U2Ta (I4/mmm)

This crystal was built from U2Mo (I4/mmm) by replacing Mo by Ta.

Method
The geometry is from r2SCAN (our DFT code, 500 eV cutoff) under symmetry constraints. Values from the hybrid HSE06 (our DFT code), PBEsol (our DFT code) and the machine-learned potential MACE-MPA-0 follow a separate relaxation.

Computing times, on virtual CPUs of a shared Intel Xeon server
Method | k-points | One run
r2SCAN (our DFT code) | 12×12×12 | 2 min on 1 CPU
r2SCAN (VASP) | 12×12×12 | not given
PBEsol (our DFT code) | 12×12×12 | 74 s on 1 CPU
r2SCAN+SOC (our DFT code) | 12×12×12 | 6.7 min on 1 CPU
HSE06 (our DFT code) | 10×10×10 | 3.1 min on 12 CPUs
MACE-MPA-0 | n/a | under 1 s on 1 CPU
One run is the wall time to compute the 3-atom cell from scratch, at fixed geometry with those k-points, plus any analysis of its bands, orbitals and charges, which differs between methods.

Spin-orbit coupling is strong in a 5f shell, and a method leaves it out unless its name or settings say otherwise. Spin-orbit coupling splits 5f bands by about 1 eV, so the gaps, masses and densities of states of a method without it are rough. The Fermi velocity is from interpolated bands, which at times puts it 10 to 20% too low. HSE06 tends to make a metal's bands too wide and its moments too large, so a GGA is often nearer to measurement. The density of states is a broadened average over interpolated bands, and can be 20% or more from the value at the Fermi level itself.

Structure
Tetragonal, I4/mmm (No. 139), with a = 3.455 Å, c = 9.908 Å
Ta 2a (0, 0, 0)
U 4e (0, 0, 0.316)

Stability
At 0 K, PBEsol finds a vibration that is very soft or unstable. In r2SCAN it is unstable against its elements.

Properties
Property | r2SCAN | HSE06 | PBEsol | MACE-MPA-0
Formation energy (eV/atom) | 0.211 | 0.189 | 0.205 | 0.189
Volume per atom (Å³) | 19.71 | 19.48 | 19.24 | 19.72
Density of states at E_F (states/eV per atom) | 2.10 | 1.52 | 2.21 | n/a
Highest phonon at Γ (cm⁻¹) | n/a | n/a | 140 | 135
Mean Fermi velocity (10⁵ m/s) | 2.3 | 3.1 | 2.1 | n/a

It has no band gap in r2SCAN, and the states at the Fermi level are mainly U f. It has none in HSE06 either.